Relaxed structures: SnGe6Si

Biaxial strain was applied to SnGe6Si in the (11-20) plane. Positive strain is tensile. The atoms and the rest of the lattice relaxed, so that the only stress is the imposed one.

SnGe6Si (R3m), relaxed in PBEsol (VASP):
{"group": "R3m", "cell": {"a": 4.073, "c": 39.877}, "sites": [["Ge", "3a", 0, 0, 0.0654], ["Ge", "3a", 0, 0, 0.2486], ["Ge", "3a", 0, 0, 0.5003], ["Ge", "3a", 0, 0, 0.562], ["Ge", "3a", 0, 0, 0.7521], ["Ge", "3a", 0, 0, 0.8138], ["Si", "3a", 0, 0, 0.3087], ["Sn", "3a", 0, 0, 0.9992]]}

SnGe6Si (R3m), relaxed in WC (SIESTA):
{"group": "R3m", "cell": {"a": 4.11, "c": 40.24}, "sites": [["Ge", "3a", 0, 0, 0.1863], ["Ge", "3a", 0, 0, 0.248], ["Ge", "3a", 0, 0, 0.438], ["Ge", "3a", 0, 0, 0.4997], ["Ge", "3a", 0, 0, 0.7512], ["Ge", "3a", 0, 0, 0.9347], ["Si", "3a", 0, 0, 0.6912], ["Sn", "3a", 0, 0, 0.0009]]}

SnGe6Si (R3m), -1% biaxial strain in the (11-20) plane, relaxed in PBEsol (VASP):
{"group": "Cm", "cell": {"a": 6.984, "b": 4.095, "c": 13.364, "beta": 100.03}, "sites": [["Ge", "2a", 0.0005, 0.5, 0.4994], ["Ge", "2a", 0.1855, 0, 0.5584], ["Ge", "2a", 0.2485, 0, 0.744], ["Ge", "2a", 0.2523, 0.5, 0.2546], ["Ge", "2a", 0.4336, 0.5, 0.8033], ["Ge", "2a", 0.4373, 0, 0.3139], ["Si", "2a", 0.1903, 0.5, 0.0737], ["Sn", "2a", 0.002, 0, 0.0026]]}

SnGe6Si (R3m), -1% biaxial strain in the (11-20) plane, relaxed in WC (SIESTA):
{"group": "Cm", "cell": {"a": 7.047, "b": 4.131, "c": 13.486, "beta": 100.03}, "sites": [["Ge", "2a", 0.0005, 0.5, 0.4994], ["Ge", "2a", 0.1854, 0, 0.5585], ["Ge", "2a", 0.2486, 0, 0.7443], ["Ge", "2a", 0.2522, 0.5, 0.2543], ["Ge", "2a", 0.4336, 0.5, 0.8037], ["Ge", "2a", 0.4372, 0, 0.3137], ["Si", "2a", 0.1904, 0.5, 0.0734], ["Sn", "2a", 0.0021, 0, 0.0028]]}

SnGe6Si (R3m), +1% biaxial strain in the (11-20) plane, relaxed in PBEsol (VASP):
{"group": "Cm", "cell": {"a": 7.125, "b": 4.052, "c": 13.634, "beta": 100.03}, "sites": [["Ge", "2a", 0.187, 0, 0.559], ["Ge", "2a", 0.2475, 0, 0.7435], ["Ge", "2a", 0.2505, 0.5, 0.2538], ["Ge", "2a", 0.4355, 0.5, 0.804], ["Ge", "2a", 0.4386, 0, 0.3144], ["Ge", "2a", 0.499, 0, 0.4988], ["Si", "2a", 0.1923, 0.5, 0.0742], ["Sn", "2a", 0.4997, 0.5, 0.0024]]}

SnGe6Si (R3m), +1% biaxial strain in the (11-20) plane, relaxed in WC (SIESTA):
{"group": "Cm", "cell": {"a": 7.189, "b": 4.088, "c": 13.758, "beta": 100.03}, "sites": [["Ge", "2a", 0.001, 0.5, 0.5013], ["Ge", "2a", 0.0614, 0.5, 0.6858], ["Ge", "2a", 0.0644, 0, 0.1956], ["Ge", "2a", 0.2496, 0, 0.7466], ["Ge", "2a", 0.2524, 0.5, 0.2563], ["Ge", "2a", 0.313, 0.5, 0.4409], ["Si", "2a", 0.308, 0, 0.9261], ["Sn", "2a", 0.0003, 0, 0.9974]]}

SnGe6Si (R3m), +2% biaxial strain in the (11-20) plane, relaxed in PBEsol (VASP):
{"group": "Cm", "cell": {"a": 7.195, "b": 4.032, "c": 13.769, "beta": 100.03}, "sites": [["Ge", "2a", 0.1876, 0, 0.5592], ["Ge", "2a", 0.2469, 0, 0.7432], ["Ge", "2a", 0.2497, 0.5, 0.2535], ["Ge", "2a", 0.4362, 0.5, 0.8042], ["Ge", "2a", 0.4393, 0, 0.3146], ["Ge", "2a", 0.4984, 0, 0.4985], ["Si", "2a", 0.1933, 0.5, 0.0746], ["Sn", "2a", 0.4987, 0.5, 0.0023]]}

SnGe6Si (R3m), +2% biaxial strain in the (11-20) plane, relaxed in WC (SIESTA):
{"group": "Cm", "cell": {"a": 7.26, "b": 4.071, "c": 13.895, "beta": 100.03}, "sites": [["Ge", "2a", 0.0017, 0.5, 0.5016], ["Ge", "2a", 0.0609, 0.5, 0.6858], ["Ge", "2a", 0.0634, 0, 0.1952], ["Ge", "2a", 0.2506, 0, 0.747], ["Ge", "2a", 0.2529, 0.5, 0.2563], ["Ge", "2a", 0.3123, 0.5, 0.4407], ["Si", "2a", 0.3071, 0, 0.9259], ["Sn", "2a", 0.0011, 0, 0.9975]]}

SnGe6Si (R3m), +2% biaxial strain in the (11-20) plane, other dimensions held, relaxed in PBEsol (VASP):
{"group": "Cm", "cell": {"a": 7.195, "b": 4.073, "c": 13.769, "beta": 100.03}, "sites": [["Ge", "2a", 0.0012, 0.5, 0.5014], ["Ge", "2a", 0.0611, 0.5, 0.6856], ["Ge", "2a", 0.0644, 0, 0.1959], ["Ge", "2a", 0.2497, 0, 0.7464], ["Ge", "2a", 0.2528, 0.5, 0.2566], ["Ge", "2a", 0.3129, 0.5, 0.441], ["Si", "2a", 0.3074, 0, 0.9257], ["Sn", "2a", 0.0005, 0, 0.9974]]}

SnGe6Si (R3m), +2% biaxial strain in the (11-20) plane, other dimensions held, relaxed in WC (SIESTA):
{"group": "Cm", "cell": {"a": 7.26, "b": 4.11, "c": 13.895, "beta": 100.03}, "sites": [["Ge", "2a", 0.0013, 0.5, 0.5015], ["Ge", "2a", 0.0615, 0.5, 0.686], ["Ge", "2a", 0.0636, 0, 0.1953], ["Ge", "2a", 0.2503, 0, 0.747], ["Ge", "2a", 0.2523, 0.5, 0.2561], ["Ge", "2a", 0.3127, 0.5, 0.4408], ["Si", "2a", 0.3078, 0, 0.9262], ["Sn", "2a", 0.0004, 0, 0.9972]]}
